NaLuTe2 (P3m1)

This crystal was derived from CsLuTe2 (P63/mmc) by replacing Cs by Na, then rearranging the Na and Lu atoms into a pattern of space group P3m1.

How was it computed?
We optimised the atoms and lattice with plane-wave r2SCAN in our DFT code, keeping the symmetry. For comparison we relaxed it with PBEsol (our DFT code) and the machine-learned potential PET-OMAD-S.

Computing times, on virtual CPUs of a shared AMD EPYC server
Method | k-points | One run
r2SCAN (our DFT code) | 8×8×1 | 81 s on 2 CPUs
r2SCAN (VASP) | 8×8×1 | not given
PBEsol (our DFT code) | 8×8×1 | 66 s on 1 CPU
mTASK (VASP) | 8×8×1 | not given
HISS (our DFT code) | 5×5×1 | 1.7 min on 4 CPUs
HSE06 (our DFT code) | 5×5×1 | 79 s on 4 CPUs
PET-OMAD-S | n/a | under 1 s on 1 CPU
One run is the wall time to compute the 16-atom cell from scratch, at fixed geometry with those k-points, plus any analysis of its bands, orbitals and charges, which differs between methods.

The density of states is a broadened average over interpolated bands, and can be 20% or more from the value at the Fermi level itself.

What does the calculation predict?
Property | Method and value
Formation energy (eV/atom) | r2SCAN gives −1.306, PBEsol gives −1.078, PET-OMAD-S gives −0.983
Volume per atom (Å³) | r2SCAN gives 30.83, PBEsol gives 29.68, PET-OMAD-S gives 29.73
Bulk modulus (GPa) | PET-OMAD-S gives 29
Density of states within 0.4 eV of E_F (states/eV per atom) | r2SCAN gives 0.21, PBEsol gives 0.22

It has no band gap in r2SCAN, and the states at the Fermi level are mainly Te p and Lu d.

What is known of its stability?
At 0 K, PET-OMAD-S finds it unstable, with imaginary vibration in a supercell of 64 atoms (down to 31i cm⁻¹). In r2SCAN another ordering, of space group P63/mmc, lies 174 meV/atom lower.

Where are the atoms?
Trigonal, P3m1 (No. 156), with a = 4.246 Å, c = 31.599 Å
Te 1b (1/3, 2/3, 0.3120), 1b (1/3, 2/3, 0.8108), 1c (2/3, 1/3, 0.2011), 1c (2/3, 1/3, 0.6779), 1c (2/3, 1/3, 0.0624), 1c (2/3, 1/3, 0.5605), 1b (1/3, 2/3, 0.4488), 1b (1/3, 2/3, 0.9275)
Na 1b (1/3, 2/3, 0.1262), 1c (2/3, 1/3, 0.3733), 1a (0, 0, 0.9993), 1a (0, 0, 0.7493)
Lu 1b (1/3, 2/3, 0.6228), 1c (2/3, 1/3, 0.8706), 1a (0, 0, 0.5025), 1a (0, 0, 0.2549)